Relaxed structures: Cd3Zn2Te5

Biaxial strain was applied to Cd3Zn2Te5 in the (100) plane. Positive strain is tensile. Indices refer to the conventional cell of the ordered crystal (Cm). On the cubic axes of the simpler crystal in which Zn and Cd aren't told apart, (100) is of the type {211}. The atoms and the rest of the lattice relaxed, so that the only stress is the imposed one.

Cd3Zn2Te5 (Cm), -1.6% biaxial strain in the (100) plane, relaxed in r2SCAN (VASP):
{"group": "Cm", "cell": {"a": 15.006, "b": 4.423, "c": 10.874, "beta": 118.08}, "sites": [["Cd", "2a", 0.0027, 0, 0.9941], ["Cd", "2a", 0.1024, 0.5, 0.4003], ["Cd", "2a", 0.2003, 0, 0.8066], ["Te", "2a", 0.0895, 0.5, 0.65], ["Te", "2a", 0.2111, 0, 0.0718], ["Te", "2a", 0.306, 0.5, 0.4522], ["Te", "2a", 0.3964, 0, 0.832], ["Te", "2a", 0.4905, 0.5, 0.2441], ["Zn", "2a", 0.3037, 0.5, 0.2078], ["Zn", "2a", 0.3975, 0, 0.5911]]}

Cd3Zn2Te5 (Cm), -1.6% biaxial strain in the (100) plane, relaxed in PBEsol (GPAW):
{"group": "Cm", "cell": {"a": 14.827, "b": 4.375, "c": 10.744, "beta": 118.12}, "sites": [["Cd", "2a", 0.0027, 0, 0.9943], ["Cd", "2a", 0.1022, 0.5, 0.4], ["Cd", "2a", 0.2004, 0, 0.8062], ["Te", "2a", 0.09, 0.5, 0.65], ["Te", "2a", 0.2106, 0, 0.0709], ["Te", "2a", 0.3056, 0.5, 0.4524], ["Te", "2a", 0.3966, 0, 0.8329], ["Te", "2a", 0.4909, 0.5, 0.2443], ["Zn", "2a", 0.3034, 0.5, 0.2078], ["Zn", "2a", 0.3975, 0, 0.5912]]}

Cd3Zn2Te5 (Cm), -0.8% biaxial strain in the (100) plane, relaxed in r2SCAN (VASP):
{"group": "Cm", "cell": {"a": 14.989, "b": 4.459, "c": 10.962, "beta": 118.74}, "sites": [["Cd", "2a", 0.0019, 0, 0.9941], ["Cd", "2a", 0.1018, 0.5, 0.4004], ["Cd", "2a", 0.2, 0, 0.8071], ["Te", "2a", 0.0902, 0.5, 0.6498], ["Te", "2a", 0.2114, 0, 0.0717], ["Te", "2a", 0.3064, 0.5, 0.452], ["Te", "2a", 0.3966, 0, 0.8315], ["Te", "2a", 0.4909, 0.5, 0.2438], ["Zn", "2a", 0.3034, 0.5, 0.2083], ["Zn", "2a", 0.3973, 0, 0.5914]]}

Cd3Zn2Te5 (Cm), -0.8% biaxial strain in the (100) plane, relaxed in PBEsol (GPAW):
{"group": "Cm", "cell": {"a": 14.808, "b": 4.41, "c": 10.831, "beta": 118.77}, "sites": [["Cd", "2a", 0.0019, 0, 0.9943], ["Cd", "2a", 0.1016, 0.5, 0.4003], ["Cd", "2a", 0.2002, 0, 0.8068], ["Te", "2a", 0.0907, 0.5, 0.6499], ["Te", "2a", 0.211, 0, 0.0707], ["Te", "2a", 0.3059, 0.5, 0.4521], ["Te", "2a", 0.397, 0, 0.8325], ["Te", "2a", 0.4913, 0.5, 0.2441], ["Zn", "2a", 0.3031, 0.5, 0.2081], ["Zn", "2a", 0.3973, 0, 0.5913]]}

Cd3Zn2Te5 (Cm), +0.8% biaxial strain in the (100) plane, relaxed in r2SCAN (VASP):
{"group": "Cm", "cell": {"a": 14.959, "b": 4.53, "c": 11.138, "beta": 119.99}, "sites": [["Cd", "2a", 0.0003, 0, 0.994], ["Cd", "2a", 0.1007, 0.5, 0.4008], ["Cd", "2a", 0.1996, 0, 0.8082], ["Te", "2a", 0.0916, 0.5, 0.6497], ["Te", "2a", 0.212, 0, 0.0714], ["Te", "2a", 0.307, 0.5, 0.4515], ["Te", "2a", 0.3973, 0, 0.8306], ["Te", "2a", 0.4916, 0.5, 0.2434], ["Zn", "2a", 0.3028, 0.5, 0.2089], ["Zn", "2a", 0.3971, 0, 0.5915]]}

Cd3Zn2Te5 (Cm), +0.8% biaxial strain in the (100) plane, relaxed in PBEsol (GPAW):
{"group": "Cm", "cell": {"a": 14.777, "b": 4.481, "c": 11.006, "beta": 120.04}, "sites": [["Cd", "2a", 0.0003, 0, 0.9943], ["Cd", "2a", 0.1005, 0.5, 0.4006], ["Cd", "2a", 0.1996, 0, 0.8078], ["Te", "2a", 0.0921, 0.5, 0.6497], ["Te", "2a", 0.2117, 0, 0.0704], ["Te", "2a", 0.3066, 0.5, 0.4516], ["Te", "2a", 0.3975, 0, 0.8316], ["Te", "2a", 0.492, 0.5, 0.2436], ["Zn", "2a", 0.3026, 0.5, 0.2087], ["Zn", "2a", 0.3969, 0, 0.5916]]}

Cd3Zn2Te5 (Cm), +1.6% biaxial strain in the (100) plane, relaxed in r2SCAN (VASP):
{"group": "Cm", "cell": {"a": 14.948, "b": 4.566, "c": 11.227, "beta": 120.6}, "sites": [["Cd", "2a", 0.1001, 0.5, 0.4007], ["Cd", "2a", 0.1992, 0, 0.8088], ["Cd", "2a", 0.4994, 0.5, 0.9936], ["Te", "2a", 0.0924, 0.5, 0.6497], ["Te", "2a", 0.2124, 0, 0.0714], ["Te", "2a", 0.3072, 0.5, 0.4514], ["Te", "2a", 0.3974, 0, 0.83], ["Te", "2a", 0.4919, 0.5, 0.2431], ["Zn", "2a", 0.3029, 0.5, 0.2098], ["Zn", "2a", 0.3972, 0, 0.5915]]}

Cd3Zn2Te5 (Cm), +1.6% biaxial strain in the (100) plane, relaxed in PBEsol (GPAW):
{"group": "Cm", "cell": {"a": 14.766, "b": 4.517, "c": 11.093, "beta": 120.67}, "sites": [["Cd", "2a", 0.0004, 0, 0.0058], ["Cd", "2a", 0.3007, 0.5, 0.1918], ["Cd", "2a", 0.4, 0, 0.5992], ["Te", "2a", 0.0076, 0, 0.7565], ["Te", "2a", 0.1022, 0.5, 0.1687], ["Te", "2a", 0.1931, 0, 0.5486], ["Te", "2a", 0.288, 0.5, 0.9297], ["Te", "2a", 0.4072, 0, 0.3503], ["Zn", "2a", 0.1032, 0.5, 0.4083], ["Zn", "2a", 0.1977, 0, 0.7911]]}

Cd3Zn2Te5 (Cm), +1.6% biaxial strain in the (100) plane, other dimensions held, relaxed in r2SCAN (VASP):
{"group": "Cm", "cell": {"a": 15.03, "b": 4.566, "c": 11.227, "beta": 119.77}, "sites": [["Cd", "2a", 0.0001, 0, 0.9937], ["Cd", "2a", 0.1001, 0.5, 0.4002], ["Cd", "2a", 0.1992, 0, 0.8078], ["Te", "2a", 0.0919, 0.5, 0.6497], ["Te", "2a", 0.2121, 0, 0.0712], ["Te", "2a", 0.307, 0.5, 0.4517], ["Te", "2a", 0.3975, 0, 0.8309], ["Te", "2a", 0.4917, 0.5, 0.2435], ["Zn", "2a", 0.303, 0.5, 0.2095], ["Zn", "2a", 0.3974, 0, 0.5917]]}

Cd3Zn2Te5 (Cm), +1.6% biaxial strain in the (100) plane, other dimensions held, relaxed in PBEsol (GPAW):
{"group": "Cm", "cell": {"a": 14.848, "b": 4.517, "c": 11.093, "beta": 119.8}, "sites": [["Cd", "2a", 0.3007, 0.5, 0.1928], ["Cd", "2a", 0.3999, 0, 0.5997], ["Cd", "2a", 0.4998, 0.5, 0.0057], ["Te", "2a", 0.0077, 0, 0.7561], ["Te", "2a", 0.1022, 0.5, 0.1678], ["Te", "2a", 0.1933, 0, 0.5483], ["Te", "2a", 0.2883, 0.5, 0.9299], ["Te", "2a", 0.4077, 0, 0.3503], ["Zn", "2a", 0.1029, 0.5, 0.408], ["Zn", "2a", 0.1975, 0, 0.7913]]}
